Relaxed structures: YSc2Zn

One point defect at a time was put into YSc2Zn: Sc vacancy (13-fold site); Zn-on-Sc antisite (13-fold site). The perfect cell has 32 atoms. Its lattice was held, and the atoms relaxed.

YSc2Zn (P4mm), relaxed in r2SCAN:
{"group": "P4mm", "cell": {"a": 3.405, "c": 8.266}, "sites": [["Sc", "1a", 0, 0, 0.5755], ["Sc", "1b", 0.5, 0.5, 0.3034], ["Y", "1a", 0, 0, 0.9953], ["Zn", "1b", 0.5, 0.5, 0.7596]]}

YSc2Zn (P4mm), relaxed in PBEsol:
{"group": "P4mm", "cell": {"a": 3.359, "c": 8.085}, "sites": [["Sc", "1a", 0, 0, 0.5713], ["Sc", "1b", 0.5, 0.5, 0.3017], ["Y", "1a", 0, 0, 0.9997], ["Zn", "1b", 0.5, 0.5, 0.7611]]}

A neutral Sc vacancy (13-fold site) in YSc2Zn (P4mm), 32-atom cell, relaxed in r2SCAN:
{"group": "I4mm", "cell": {"a": 9.631, "c": 16.533}, "sites": [["Sc", "2a", 0, 0, 0.8483], ["Sc", "4b", 0, 0.5, 0.3481], ["Sc", "8c", 0.2454, 0.2454, 0.8478], ["Sc", "8d", 0, 0.2517, 0.7134], ["Sc", "8d", 0, 0.2531, 0.2117], ["Y", "8d", 0, 0.2512, 0.5031], ["Y", "8d", 0, 0.2517, 0.0014], ["Zn", "2a", 0, 0, 0.1183], ["Zn", "2a", 0, 0, 0.6189], ["Zn", "4b", 0, 0.5, 0.1196], ["Zn", "8c", 0.2495, 0.2495, 0.1212]]}

A neutral Sc vacancy (13-fold site) in YSc2Zn (P4mm), 32-atom cell, relaxed in PBEsol:
{"group": "I4mm", "cell": {"a": 9.499, "c": 16.17}, "sites": [["Sc", "2a", 0, 0, 0.8493], ["Sc", "4b", 0, 0.5, 0.3489], ["Sc", "8c", 0.2428, 0.2428, 0.8487], ["Sc", "8d", 0, 0.2514, 0.7142], ["Sc", "8d", 0, 0.2517, 0.2152], ["Y", "8d", 0, 0.2503, 0.4998], ["Y", "8d", 0, 0.252, 0.0001], ["Zn", "2a", 0, 0, 0.1163], ["Zn", "2a", 0, 0, 0.6188], ["Zn", "4b", 0, 0.5, 0.1192], ["Zn", "8c", 0.2491, 0.2491, 0.1207]]}

A neutral Zn-on-Sc antisite (13-fold site) in YSc2Zn (P4mm), 32-atom cell, relaxed in r2SCAN:
{"group": "I4mm", "cell": {"a": 9.631, "c": 16.533}, "sites": [["Sc", "2a", 0, 0, 0.8491], ["Sc", "4b", 0, 0.5, 0.3488], ["Sc", "8c", 0.2437, 0.2437, 0.3481], ["Sc", "8d", 0, 0.2472, 0.2128], ["Sc", "8d", 0, 0.2539, 0.7154], ["Y", "8d", 0, 0.2469, 0.5019], ["Y", "8d", 0, 0.254, 0.0003], ["Zn", "2a", 0, 0, 0.1091], ["Zn", "2a", 0, 0, 0.3468], ["Zn", "2a", 0, 0, 0.6248], ["Zn", "4b", 0, 0.5, 0.1201], ["Zn", "8c", 0.2499, 0.2499, 0.1208]]}

A neutral Zn-on-Sc antisite (13-fold site) in YSc2Zn (P4mm), 32-atom cell, relaxed in PBEsol:
{"group": "I4mm", "cell": {"a": 9.499, "c": 16.17}, "sites": [["Sc", "2a", 0, 0, 0.8498], ["Sc", "4b", 0, 0.5, 0.3496], ["Sc", "8c", 0.2483, 0.2483, 0.3489], ["Sc", "8d", 0, 0.2472, 0.216], ["Sc", "8d", 0, 0.2525, 0.7159], ["Y", "8d", 0, 0.2467, 0.4985], ["Y", "8d", 0, 0.2531, 0.9999], ["Zn", "2a", 0, 0, 0.112], ["Zn", "2a", 0, 0, 0.3451], ["Zn", "2a", 0, 0, 0.622], ["Zn", "4b", 0, 0.5, 0.1201], ["Zn", "8c", 0.2497, 0.2497, 0.12]]}
